Relaxed structures: InGaNAs

One point defect at a time was put into strained InGaNAs: N vacancy; N interstitial; Ga interstitial. The perfect cell has 28 atoms. Its lattice was held, and the atoms relaxed.

InGaNAs (R3m), under -1% of biaxial strain in the (0001) plane (on the ordered crystal's own axes), relaxed in PBE (VASP):
{"group": "R3m", "cell": {"a": 3.774, "c": 18.87}, "sites": [["As", "3a", 0, 0, 0.0034], ["Ga", "3a", 0, 0, 0.3904], ["In", "3a", 0, 0, 0.8619], ["N", "3a", 0, 0, 0.4944]]}

A neutral N vacancy in InGaNAs (R3m), under -1% of biaxial strain in the (0001) plane (on the ordered crystal's own axes), 28-atom cell, relaxed in PBE (VASP):
{"group": "R3", "cell": {"a": 9.986, "c": 18.87}, "sites": [["As", "3a", 0, 0, 0.2863], ["As", "9b", 0.0474, 0.2388, 0.9529], ["As", "9b", 0.1544, 0.7108, 0.2935], ["Ga", "3a", 0, 0, 0.7064], ["Ga", "9b", 0.0505, 0.2386, 0.341], ["Ga", "9b", 0.1402, 0.7123, 0.6741], ["In", "3a", 0, 0, 0.1454], ["In", "9b", 0.0512, 0.2505, 0.8103], ["In", "9b", 0.1423, 0.7102, 0.1486], ["N", "9b", 0.0423, 0.2324, 0.4449], ["N", "9b", 0.1412, 0.7079, 0.7785]]}

A neutral N interstitial in InGaNAs (R3m), under -1% of biaxial strain in the (0001) plane (on the ordered crystal's own axes), 28-atom cell, relaxed in PBE (VASP):
29
Lattice="-5.6614 1.0895 -6.2899 3.7743 4.3581 -6.2899 1.8871 -5.4477 -6.2899" pbc="T T T"
In 0.008 0.29 -15.876
Ga 0.108 -2.208 -13.603
Ga 1.942 1.228 -13.561
Ga -2.037 1.085 -13.538
As -1.89 -1.202 -12.678
As -0.091 2.271 -12.678
As 2.002 -1.014 -12.629
As -1.889 4.425 -11.733
In -0.036 -4.285 -10.038
In -1.857 -1.026 -10.032
In -0.012 2.204 -9.981
In 1.918 -1.095 -9.941
N -3.764 0.034 -9.486
N 1.859 3.33 -9.466
N 0.018 0.012 -9.36
N 1.881 -3.274 -9.342
N -1.788 -3.114 -9.221
N 3.671 0.116 -9.205
N -1.865 3.229 -9.246
Ga -3.904 0.12 -7.571
Ga 1.991 3.44 -7.547
Ga 1.924 -3.553 -7.392
Ga -0.027 -0.031 -7.403
As -1.982 1.025 -6.391
As 1.776 1.259 -6.387
As 0.163 -2.224 -6.34
In -0.031 -2.138 -3.726
In 1.909 1.165 -3.721
N 0.002 -0.069 -0.866

A neutral Ga interstitial in InGaNAs (R3m), under -1% of biaxial strain in the (0001) plane (on the ordered crystal's own axes), 28-atom cell, relaxed in PBE (VASP):
{"group": "R3", "cell": {"a": 9.986, "c": 18.87}, "sites": [["As", "3a", 0, 0, 0.8625], ["As", "9b", 0.0535, 0.2407, 0.5263], ["As", "9b", 0.1351, 0.7135, 0.8607], ["Ga", "3a", 0, 0, 0.1247], ["Ga", "3a", 0, 0, 0.2584], ["Ga", "9b", 0.0453, 0.2389, 0.9139], ["Ga", "9b", 0.1525, 0.7201, 0.2469], ["In", "3a", 0, 0, 0.7213], ["In", "9b", 0.0483, 0.2406, 0.3866], ["In", "9b", 0.1336, 0.7154, 0.7115], ["N", "3a", 0, 0, 0.3589], ["N", "9b", 0.0483, 0.2444, 0.017], ["N", "9b", 0.151, 0.7197, 0.3505]]}
